Relaxed structures: Cu2NF

One point defect at a time was put into Cu2NF: F vacancy; Cu vacancy. The perfect cell has 32 atoms. Its lattice was held, and the atoms relaxed.

Cu2NF (P-4m2), relaxed in PBE (Quantum ESPRESSO):
{"group": "P-4m2", "cell": {"a": 2.939, "c": 5.596}, "sites": [["Cu", "2g", 0, 0.5, 0.7101], ["F", "1b", 0.5, 0.5, 0], ["N", "1c", 0.5, 0.5, 0.5]]}

A neutral F vacancy in Cu2NF (P-4m2), 32-atom cell, relaxed in PBE (Quantum ESPRESSO):
{"group": "I-42m", "cell": {"a": 8.313, "c": 11.192}, "sites": [["Cu", "8i", 0.1196, 0.1196, 0.3572], ["Cu", "8i", 0.1263, 0.1263, 0.8507], ["Cu", "16j", 0.1223, 0.3722, 0.645], ["F", "2a", 0, 0, 0], ["F", "4c", 0, 0.5, 0], ["F", "8i", 0.2321, 0.2321, 0.4969], ["N", "4d", 0, 0.5, 0.25], ["N", "4e", 0, 0, 0.2529], ["N", "8i", 0.2478, 0.2478, 0.2489]]}

A neutral Cu vacancy in Cu2NF (P-4m2), 32-atom cell, relaxed in PBE (Quantum ESPRESSO):
{"group": "Fmm2", "cell": {"a": 11.756, "b": 11.756, "c": 11.192}, "sites": [["Cu", "4a", 0, 0, 0.5186], ["Cu", "8b", 0.25, 0.25, 0.0214], ["Cu", "8c", 0, 0.2495, 0.0205], ["Cu", "8d", 0.2492, 0, 0.0169], ["Cu", "16e", 0.1251, 0.1229, 0.228], ["Cu", "16e", 0.1302, 0.1245, 0.7326], ["F", "8d", 0.1195, 0, 0.379], ["F", "8d", 0.148, 0, 0.8649], ["F", "16e", 0.1237, 0.249, 0.8769], ["N", "8d", 0.126, 0, 0.6238], ["N", "8d", 0.1317, 0, 0.1259], ["N", "16e", 0.1241, 0.249, 0.6266]]}
